Crystal record: TiSnSe4 (Pmn21)

TiSnSe4 was modelled from TiSnSe4 (P3m1; itself made from SnS2 by substitution) by rearranging the Ti and Sn atoms into a pattern of space group Pmn21.

We optimised the atoms and lattice with plane-wave rVV10 in the DFT code, keeping the symmetry. We then ran r2SCAN on the result.

Computing times, on virtual CPUs of a shared Intel Xeon (Granite Rapids) server
Method | k-points | One run
rVV10 | 9×5×3 | 4.4 min on 1 CPU
r2SCAN | 9×5×3 | 4.2 min on 1 CPU
One run is the wall time to compute the 12-atom cell from scratch, at fixed geometry with those k-points, plus any analysis of its bands, orbitals and charges, which differs between methods.

The density of states is a broadened average over interpolated bands, and can be 20% or more from the value at the Fermi level itself. The geometry comes from the rVV10 functional, which tends to make lattice constants too large, by up to about 3%.

The crystal is orthorhombic (Pmn21). Its primitive cell in POSCAR format:
TiSnSe4
1.0
1.8622 -3.2253 0
-5.8456 -3.375 0
0 0 -12.0335
Ti Sn Se
2 2 8
Direct
0.5 0.8386 0.3764
0 0.6614 0.8764
0 0.3312 0.3824
0.5 0.1688 0.8824
0 0.6808 0.2537
0.5 0.1446 0.2477
0.5 0.8192 0.7537
0 0.3554 0.7477
0 0.9717 0.0103
0.5 0.5177 0.007
0 0.9823 0.507
0.5 0.5283 0.5103

Formation energy (eV/atom): rVV10 gives −0.638
Volume per atom (Å³): rVV10 gives 25.21
Density of states within 0.4 eV of E_F (states/eV per atom): rVV10 gives 0.40, r2SCAN gives 0.30

It has no band gap in rVV10, and the states at the Fermi level are mainly Se p.